Crystal record: RuCo2PdSi8 (P2/m)

RuCo2PdSi8 was built from RuCo2NiSi8 (P2/m; itself made from CoSi2 by substitution) by replacing Ni by Pd.

We optimised the atoms and lattice with plane-wave PBEsol in VASP, keeping the symmetry. For comparison we relaxed it with the machine-learned potential MACE-MPA-0.

Computing times, on virtual CPUs of a shared server
Method | k-points | One run
PBEsol (VASP) | 5×9×5 | 2.8 min on 2 CPUs
MACE-MPA-0 | n/a | under 1 s on 1 CPU
One run is the wall time to compute the 12-atom cell from scratch, at fixed geometry with those k-points, plus any analysis of its bands, orbitals and charges, which differs between methods.

The density of states is a broadened average over interpolated bands, and can be 20% or more from the value at the Fermi level itself. The properties listed below are for a state with no moment on Co. The k-mesh alone can make changes of about 3% in the density of states, so its trend here is hardly resolved.

The crystal is monoclinic (P2/m). Its primitive cell in POSCAR format:
RuCo2PdSi8
1.0
6.5651 0 0.0369
0 3.7928 0
-2.2145 0 6.649
Si Co Pd Ru
8 2 1 1
Direct
0.3819 0.5 0.6627
0.125 0.5 0.8775
0.3702 0 0.1153
0.1053 0 0.3381
0.8947 0 0.6619
0.6298 0 0.8847
0.875 0.5 0.1225
0.6181 0.5 0.3373
0 0 0
0.5 0.5 0
0.5 0 0.5
0 0.5 0.5

Method | Formation energy (eV/atom) | Volume per atom (Å³) | Bulk modulus (GPa) | Density of states within 0.4 eV of E_F (states/eV per atom)
PBEsol | −0.454 | 13.82 | n/a | 0.34
MACE-MPA-0 | −0.368 | 14.26 | 167 | n/a

It has no band gap in PBEsol.

At 0 K, MACE-MPA-0 finds a vibration that is very soft or unstable.